Monoclinic Sr2AlNbO6 from first principles

Sr2AlNbO6 was derived from Sr2TiNbO6 (C2/m) by replacing Ti by Al.

Our DFT code relaxed the cell in PBEsol, with our DFT code's soft PAW datasets, plane waves to 420 eV, Gaussian smearing of 0.1 eV. That geometry also served for the hybrid HSE06 (our DFT code) and r2SCAN (GPAW). A copy was also relaxed with the machine-learned potential SevenNet-0.

Computing times, on virtual CPUs of a shared AMD EPYC server
Method | k-points | One run
PBEsol (our DFT code) | 7×7×7 | 56 s on 1 CPU
r2SCAN (GPAW) | 7×7×7 | not given
HSE06 (our DFT code) | 7×7×7 | 83 s on 4 CPUs
HSE06+BSE (VASP) | 5×5×5 | not given
SevenNet-0 | n/a | under 1 s on 1 CPU
One run is the wall time to compute the 10-atom cell from scratch, at fixed geometry with those k-points, plus any analysis of its bands, orbitals and charges, which differs between methods. The time of a method with +BSE in its name includes its semilocal bands and screening, but not the run whose gap it borrows.

The crystal is monoclinic, C2/m (No. 12), with a = 9.507 Å, b = 5.489 Å, c = 5.494 Å, β = 125.3°. Its sites are O 4i (0.246, 0, 0.265), 8j (0.490, 0.254, 0.236); Al 2a (0, 0, 0); Sr 4i (0.750, 0, 0.250); Nb 2d (0, 1/2, 1/2). Nb has 6 O at 1.98 Å; Al has 6 O at 1.91 Å.

Property | Method and value
Band gap (eV) | PBEsol gives 3.09, HSE06 gives 4.59, r2SCAN gives 3.57
Formation energy (eV/atom) | PBEsol gives −3.104
Volume per atom (Å³) | PBEsol gives 11.70, SevenNet-0 gives 12.24
Harmonic-mean electron mass (m_e) | PBEsol gives 0.878, HSE06 gives 0.895, r2SCAN gives 0.964
Highest TO phonon at Γ (cm⁻¹) | PBEsol gives 835, SevenNet-0 gives 816

In PBEsol the gap is direct; the valence edge is mainly O p; the conduction edge is mainly Nb d. Excitons were added by the Bethe-Salpeter equation (HSE06+BSE, in VASP), on PBEsol bands moved rigidly to the gap of HSE06. In tests, such excitons' binding energies lay up to 35% above those of published calculations. The ions are held still. In a polar crystal their screening weakens the real binding, at times severalfold if it is well under 1 eV. The equation's k-mesh and limited bands can put its refractive index 5% off, or 10% near the absorption edge. HSE06's gap is often 1 to 3 eV too narrow in a wide-gap crystal, and about 1 eV in a thin film, which puts the excitons too low by as much, and an index up to 15% too high. In HSE06+BSE, the lowest direct exciton's binding energy is 0.76 eV and the mean refractive index at 589 nm is 2.20. The binding energy counts from the smallest direct gap, and that exciton is dark or weak.

A sample of this composition has been made, with a cell that fits Fm-3m (Chan et al., 2000).

At 0 K, PBEsol finds it unstable against strain.